ScVAl2Sb2 (F222)

The starting structure is that of TiSi2 (Fddd), with Si replaced by equal parts of Al and Sb and Ti replaced by equal parts of Sc and V in one ordered arrangement.

Method
Quantum ESPRESSO relaxed the cell in PBEsol, with GBRV 1.5 ultrasoft PBEsol pseudopotentials, cutoffs of 45 Ry for the orbitals and 360 Ry for the density, and Gaussian smearing of 0.1 eV. That geometry also served for r2SCAN (VASP). A copy was also relaxed with the machine-learned potential MACE-MPA-0 and PBE (GPAW).

Computing times, on virtual CPUs of a shared server
Method | k-points | One run
PBEsol (Quantum ESPRESSO) | 10×10×10 | 2.7 min on 8 CPUs
PBE (GPAW) | 10×10×10 | not given
r2SCAN (VASP) | 10×10×10 | not given
MACE-MPA-0 | n/a | under 1 s on 1 CPU
One run is the wall time to compute the 6-atom cell from scratch, at fixed geometry with those k-points, plus any analysis of its bands, orbitals and charges, which differs between methods.

The density of states is a broadened average over interpolated bands, and can be 20% or more from the value at the Fermi level itself.

Structure
data_ScVAl2Sb2
_symmetry_space_group_name_H-M 'F222'
_symmetry_Int_Tables_number 22
_cell_length_a 5.311
_cell_length_b 9.049
_cell_length_c 9.285
_cell_angle_alpha 90
_cell_angle_beta 90
_cell_angle_gamma 90
loop_
_atom_site_label
_atom_site_fract_x
_atom_site_fract_y
_atom_site_fract_z
Al1 0.25 0.0697 0.25
Sc1 0 0 0.5
V1 0.25 0.25 0.75
Sb1 0 0.1658 0

Stability
At 0 K, MACE-MPA-0 finds it unstable, with imaginary vibration at the zone centre (down to 50i cm⁻¹).

Properties
Method | Formation energy (eV/atom) | Volume per atom (Å³) | Density of states within 0.4 eV of E_F (states/eV per atom)
PBEsol | −0.207 | 18.59 | 0.60
MACE-MPA-0 | −0.106 | 19.66 | n/a
r2SCAN | n/a | n/a | 0.54
PBE | −0.172 | 19.26 | 0.63

It has no band gap in PBEsol.